Relaxed structures: Li3InGa

Films of Li3InGa with (11-20) faces were cut to different thicknesses. Each has the bulk's composition, and bare surfaces. The in-plane lattice was held at the bulk's, and all atoms relaxed.

The (11-20) surface of Li3InGa (R3m), 4.5 Å film, relaxed in PBEsol (GPAW):
10
Lattice="7.0359 0.0007 0 -1.2166 5.2488 0 0 0 15.2624" pbc="T T F"
Li 0.275 1.448 6.214
Li 5.637 3.739 6.263
In 4.765 0.369 6.647
Li 2.892 2.671 6.595
Ga 0.978 4.896 6.763
Ga 5.105 2.272 8.499
In 0.639 2.993 8.616
Li 7.018 0.047 8.668
Li 2.728 1.114 8.999
Li 3.185 4.073 9.048

The (11-20) surface of Li3InGa (R3m), 6.8 Å film, relaxed in PBEsol (GPAW):
15
Lattice="7.0359 0.0007 0 -1.2166 5.2488 0 0 0 17.5249" pbc="T T F"
Li 0.351 1.462 6.204
Li 2.879 2.709 6.445
Li 5.578 3.651 6.388
In 4.752 0.544 6.479
Ga 1.02 4.75 6.604
Li -0.013 0.065 8.762
Li 2.667 1.046 8.762
Ga 5.057 2.152 8.762
In 0.657 3.054 8.762
Li 3.206 4.199 8.762
Ga 1.02 4.75 10.921
In 4.752 0.544 11.046
Li 2.879 2.709 11.08
Li 5.578 3.651 11.137
Li 0.351 1.462 11.321

The (11-20) surface of Li3InGa (R3m), 9.0 Å film, relaxed in PBEsol (GPAW):
20
Lattice="7.0359 0.0007 0 -1.2166 5.2488 0 0 0 19.7873" pbc="T T F"
Li 0.329 1.443 6.118
Li 5.599 3.671 6.331
In 4.767 0.47 6.472
Li 2.873 2.671 6.57
Ga 1.011 4.848 6.575
Li -0.014 0.088 8.661
Ga 5.047 2.137 8.685
In 0.677 3.1 8.653
Li 3.249 4.206 8.814
Li 2.649 0.986 8.88
Li 5.559 3.611 10.907
Li 0.339 1.581 10.973
In 4.804 0.476 11.134
Li 2.896 2.713 11.126
Ga 0.921 4.761 11.103
Li 6.999 0.047 13.217
Ga 5.137 2.224 13.213
In 0.64 3.094 13.315
Li 2.689 1.047 13.456
Li 3.239 4.068 13.669
